Crystal record: LuLaPt2Bi2 (R3m)

The starting structure is that of LuPtBi (F-43m), with half of the Lu replaced by La in one ordered arrangement.

VASP relaxed the cell in PBE, with PBE PAW potentials (La, Lu_3, Pt, Bi_d), a 450 eV cutoff, Gaussian smearing of 0.1 eV. A copy was also relaxed with the machine-learned potential SevenNet-l3i5.

Computing times, on virtual CPUs of a shared server
Method | k-points | One run
PBE (VASP) | 9×9×9 | 2.2 min on 4 CPUs
SevenNet-l3i5 | n/a | under 1 s on 1 CPU
One run is the wall time to compute the 6-atom cell from scratch, at fixed geometry with those k-points, plus any analysis of its bands, orbitals and charges, which differs between methods.

The density of states is a broadened average over interpolated bands, and can be 20% or more from the value at the Fermi level itself.

Trigonal, R3m (No. 160, hexagonal axes), with a = 4.804 Å, c = 23.854 Å
La 3a (0, 0, 0.2494)
Lu 3a (0, 0, 0.7498)
Pt 3a (0, 0, 0.6312), 3a (0, 0, 0.1211)
Bi 3a (0, 0, 0.0022), 3a (0, 0, 0.4963)

Method | Formation energy (eV/atom) | Bulk modulus (GPa) | Density of states within 0.4 eV of E_F (states/eV per atom)
PBE | −1.014 | n/a | 0.10
SevenNet-l3i5 | −1.012 | 80 | n/a

At 0 K, SevenNet-l3i5 finds no imaginary vibration in a supercell of 48 atoms.